Relaxed structures: Cu3SbSe4

In Cu3SbSe4, one Sb atom in 4 was replaced by Si or Ge. All runs used one cell of 32 atoms, in which the atoms and the lattice relaxed.

Si substituting for Sb in Cu3SbSe4 (I-42m), 1 in 4, relaxed in PBE (Quantum ESPRESSO):
{"group": "I-4m2", "cell": {"a": 8.018, "c": 22.648}, "sites": [["Cu", "4e", 0, 0, 0.2535], ["Cu", "4f", 0, 0.5, 0.0005], ["Cu", "16j", 0.2447, 0.2457, 0.8773], ["Sb", "2b", 0, 0, 0.5], ["Sb", "2c", 0, 0.5, 0.25], ["Sb", "2d", 0, 0.5, 0.75], ["Se", "8i", 0, 0.2288, 0.1836], ["Se", "8i", 0, 0.2372, 0.6798], ["Se", "8i", 0, 0.2425, 0.9409], ["Se", "8i", 0, 0.2678, 0.4325], ["Si", "2a", 0, 0, 0]]}

Ge substituting for Sb in Cu3SbSe4 (I-42m), 1 in 4, relaxed in PBE (Quantum ESPRESSO):
{"group": "I-4m2", "cell": {"a": 8.04, "c": 22.706}, "sites": [["Cu", "4e", 0, 0, 0.2519], ["Cu", "4f", 0, 0.5, 0.5003], ["Cu", "16j", 0.2461, 0.2478, 0.8767], ["Ge", "2a", 0, 0, 0], ["Sb", "2b", 0, 0, 0.5], ["Sb", "2c", 0, 0.5, 0.25], ["Sb", "2d", 0, 0.5, 0.75], ["Se", "8i", 0, 0.2302, 0.183], ["Se", "8i", 0, 0.2345, 0.681], ["Se", "8i", 0, 0.2523, 0.9379], ["Se", "8i", 0, 0.2684, 0.4327]]}
